Computed properties of TiZr2Rh4Zn (R-3m)

This crystal was modelled from ScZr2Rh4Zn (R-3m) by replacing Sc by Ti.

The geometry is from r2SCAN (VASP, 450 eV cutoff) under symmetry constraints. Single-point runs followed with TM (VASP). Values from PBEsol (VASP) and the machine-learned potential PET-MAD-S 1.6 follow a separate relaxation.

Computing times, on virtual CPUs of a shared Intel Xeon server
Method | k-points | One run
r2SCAN (VASP) | 9×9×9 | not given
r2SCAN (GPAW) | 9×9×9 | 32 min on 8 CPUs
PBEsol (VASP) | 9×9×9 | not given
TM (VASP) | 9×9×9 | not given
PET-MAD-S 1.6 | n/a | under 1 s on 1 CPU
One run is the wall time to compute the 8-atom cell from scratch, at fixed geometry with those k-points, plus any analysis of its bands, orbitals and charges, which differs between methods.

A machine-learned potential finds that this structure, once disturbed, distorts and gains at least 15 meV per atom. TM is Tao and Mo's meta-GGA, which comes from an expansion of the density matrix. The density of states is a broadened average over interpolated bands, and can be 20% or more from the value at the Fermi level itself.

The crystal is trigonal (R-3m). Its primitive cell in fractional coordinates:
a, b, c = 4.49, 4.49, 7.766 Å; α, β, γ = 106.8°, 106.8°, 60°
Ti 0 0 0
Zn 0.5 0.5 0.5
Zr 0.2446 0.2446 0.7337
Zr 0.7554 0.7554 0.2663
Rh 0.1185 0.1185 0.3555
Rh 0.8815 0.8815 0.6445
Rh 0.3697 0.3697 0.1092
Rh 0.6303 0.6303 0.8908

Property | Method and value
Formation energy (eV/atom) | r2SCAN gives −0.814, PBEsol gives −0.736, PET-MAD-S 1.6 gives −0.838
Volume per atom (Å³) | r2SCAN gives 15.97, PBEsol gives 15.64, PET-MAD-S 1.6 gives 16.00
Density of states at E_F (states/eV per atom) | r2SCAN gives 0.83, PBEsol gives 0.94, TM gives 0.92

It has no band gap in r2SCAN.

At 0 K, PET-MAD-S 1.6 finds it unstable against strain.